Relaxed structures: Cu2ZnSiSe2Te2

In Cu2ZnSiSe2Te2, one Te atom in 12 was replaced by As or Sb. All runs used one cell of 48 atoms, in which the atoms and the lattice relaxed.

As substituting for Te in Cu2ZnSiSe2Te2 (C2), 1 in 12, relaxed in r2SCAN:
48
Lattice="3.8795 -8.5859 5.1467 -3.8767 -8.5843 -5.1463 5.0215 -0.0006 -10.2774" pbc="T T T"
Se 1.759 -7.195 -13.444
Cu 2.546 -11.462 -11.728
Cu 2.533 -5.717 -11.699
Te 0.636 -9.965 -10.952
Te 3.018 -12.806 -9.609
Te 3.035 -7.089 -9.614
Cu 1.132 -8.596 -8.86
Se 5.643 -10.032 -8.346
Se -0.749 -7.195 -8.311
Se 5.647 -4.358 -8.32
Si 3.764 -17.031 -7.702
Si 3.789 -11.282 -7.724
Si 3.758 -5.585 -7.71
Se 1.905 -10.054 -7.109
Se 1.893 -4.323 -7.108
Cu 0.028 -11.461 -6.577
Cu 6.412 -8.593 -6.584
Cu 0.03 -5.739 -6.553
Te 4.515 -12.785 -5.801
Te -1.871 -9.939 -5.813
Te 4.519 -7.078 -5.802
Zn 2.504 -14.389 -5.143
Zn 2.496 -8.663 -5.127
Zn 2.485 -2.964 -5.097
Te 0.478 -12.823 -4.479
Te 6.899 -9.937 -4.472
Te 0.52 -7.071 -4.434
Cu 4.984 -11.425 -3.696
Cu -1.376 -8.598 -3.709
Cu 4.995 -5.729 -3.693
Se 3.107 -10.037 -3.135
Se 3.106 -4.357 -3.142
Si 1.252 -17.033 -2.574
Si 1.24 -11.315 -2.566
Si 1.308 -5.697 -2.42
Se -0.599 -10.043 -1.952
Se 5.759 -7.209 -1.957
Se -0.584 -4.359 -1.969
Cu 3.754 -8.464 -1.395
Te 2.01 -12.808 -0.658
As 2.029 -7.058 -0.673
Zn 0.175 -8.495 -0.078
Zn 0 -14.402 -0.008
Zn -0.003 -2.965 -0.017
Te 4.366 -9.913 0.652
Cu 2.438 -5.822 1.287
Cu 2.508 -11.457 1.453
Se 3.261 -7.182 3.141

As substituting for Te in Cu2ZnSiSe2Te2 (C2), 1 in 12, relaxed in PBEsol:
48
Lattice="3.8194 -8.5455 5.1049 -3.8151 -8.548 -5.1125 4.9899 -0.0058 -10.2375" pbc="T T T"
Se 1.804 -7.16 -13.383
Cu 2.548 -11.412 -11.673
Cu 2.537 -5.704 -11.651
Te 0.668 -9.924 -10.888
Te 3.001 -12.758 -9.585
Te 3.021 -7.068 -9.587
Cu 1.145 -8.563 -8.818
Se 5.626 -9.982 -8.324
Se -0.689 -7.155 -8.267
Se 5.628 -4.324 -8.287
Si 3.738 -16.953 -7.68
Si 3.766 -11.237 -7.698
Si 3.736 -5.559 -7.684
Se 1.876 -10.005 -7.083
Se 1.863 -4.298 -7.078
Cu 6.354 -8.559 -6.574
Cu 0.045 -11.418 -6.55
Cu 0.045 -5.719 -6.523
Te 4.488 -12.743 -5.779
Te -1.82 -9.905 -5.771
Te 4.492 -7.055 -5.776
Zn 2.485 -14.333 -5.13
Zn 2.481 -8.633 -5.112
Zn 2.468 -2.955 -5.081
Te 0.468 -12.775 -4.472
Te 6.818 -9.899 -4.485
Te 0.517 -7.043 -4.426
Cu 4.942 -11.386 -3.698
Cu -1.348 -8.565 -3.689
Cu 4.948 -5.708 -3.69
Se 3.11 -9.988 -3.139
Se 3.099 -4.331 -3.138
Si 1.245 -16.955 -2.573
Si 1.234 -11.262 -2.567
Si 1.302 -5.676 -2.407
Se 5.66 -7.169 -1.966
Se -0.595 -4.331 -1.962
Se -0.609 -9.985 -1.942
Cu 3.715 -8.448 -1.415
Te 2 -12.752 -0.655
As 2.032 -7.032 -0.657
Zn 0.179 -8.469 -0.081
Zn 0.003 -14.344 -0.017
Zn -0.004 -2.957 -0.017
Te 4.301 -9.872 0.617
Cu 2.395 -5.788 1.284
Cu 2.476 -11.407 1.434
Se 3.186 -7.136 3.109

Sb substituting for Te in Cu2ZnSiSe2Te2 (C2), 1 in 12, relaxed in r2SCAN:
48
Lattice="3.889 -8.6258 5.182 -3.893 -8.6077 -5.1487 5.0323 0.0211 -10.3106" pbc="T T T"
Se 1.784 -7.191 -13.475
Cu 2.538 -11.491 -11.742
Cu 2.535 -5.709 -11.72
Te 0.64 -9.964 -10.981
Te 3.019 -12.835 -9.616
Te 3 -7.089 -9.627
Cu 1.116 -8.618 -8.865
Se 5.617 -10.072 -8.32
Se -0.77 -7.213 -8.331
Se 5.63 -4.341 -8.34
Si 3.8 -17.073 -7.711
Si 3.77 -11.33 -7.708
Si 3.751 -5.593 -7.727
Se 1.89 -10.084 -7.112
Se 1.889 -4.321 -7.133
Cu 0.011 -11.498 -6.578
Cu 6.413 -8.621 -6.57
Cu 0.011 -5.736 -6.59
Te 4.509 -12.83 -5.787
Te -1.883 -9.969 -5.813
Te 4.521 -7.087 -5.817
Zn 2.498 -14.444 -5.13
Zn 2.495 -8.67 -5.145
Zn 2.517 -2.952 -5.14
Te 0.479 -12.854 -4.469
Te 6.914 -9.966 -4.462
Te 0.506 -7.072 -4.477
Cu 4.991 -11.455 -3.689
Cu -1.365 -8.619 -3.715
Cu 5.008 -5.741 -3.704
Se 3.124 -4.335 -3.185
Se 3.107 -10.061 -3.15
Si 1.241 -11.337 -2.56
Si 1.253 -17.095 -2.539
Si 1.282 -5.631 -2.509
Se -0.627 -10.091 -1.962
Se 5.812 -7.225 -1.972
Se -0.622 -4.34 -1.996
Cu 3.926 -8.601 -1.41
Te 2.006 -12.836 -0.653
Sb 2.08 -7.113 -0.608
Zn 0.012 -14.442 0.045
Zn 0.072 -8.622 -0.007
Zn -0.01 -2.97 -0.029
Te 4.391 -9.979 0.698
Cu 2.479 -11.484 1.462
Cu 2.492 -5.759 1.485
Se 3.275 -7.236 3.224

Sb substituting for Te in Cu2ZnSiSe2Te2 (C2), 1 in 12, relaxed in PBEsol:
48
Lattice="3.8372 -8.5721 5.1411 -3.8413 -8.5556 -5.1105 5.0073 0.0195 -10.2634" pbc="T T T"
Se 1.829 -7.14 -13.405
Cu 2.545 -11.421 -11.68
Cu 2.542 -5.681 -11.664
Te 0.67 -9.908 -10.911
Te 3.001 -12.764 -9.58
Te 2.984 -7.054 -9.59
Cu 1.125 -8.57 -8.814
Se 5.603 -9.999 -8.293
Se -0.718 -7.159 -8.286
Se 5.614 -4.3 -8.304
Si 3.782 -16.961 -7.679
Si 3.751 -11.259 -7.674
Si 3.733 -5.554 -7.693
Se 1.863 -10.016 -7.075
Se 1.86 -4.287 -7.096
Cu 6.365 -8.575 -6.552
Cu 0.028 -5.707 -6.557
Cu 0.029 -11.435 -6.544
Te 4.489 -12.762 -5.757
Te -1.837 -9.916 -5.767
Te 4.502 -7.05 -5.787
Zn 2.481 -14.355 -5.11
Zn 2.483 -8.619 -5.123
Zn 2.503 -2.933 -5.121
Te 0.465 -12.786 -4.454
Te 6.844 -9.912 -4.462
Te 0.502 -7.033 -4.461
Cu 4.951 -11.393 -3.68
Cu -1.341 -8.572 -3.69
Cu 4.965 -5.711 -3.695
Se 3.123 -4.301 -3.177
Se 3.109 -9.991 -3.146
Si 1.237 -11.264 -2.555
Si 1.246 -16.986 -2.53
Si 1.278 -5.597 -2.494
Se 5.73 -7.172 -1.976
Se -0.632 -4.305 -1.985
Se -0.637 -10.018 -1.947
Cu 3.899 -8.562 -1.417
Te 1.999 -12.763 -0.647
Sb 2.082 -7.072 -0.595
Zn 0.013 -14.354 0.043
Zn 0.07 -8.57 -0.011
Zn -0.01 -2.951 -0.03
Te 4.331 -9.924 0.673
Cu 2.444 -11.416 1.446
Cu 2.457 -5.725 1.489
Se 3.207 -7.184 3.203
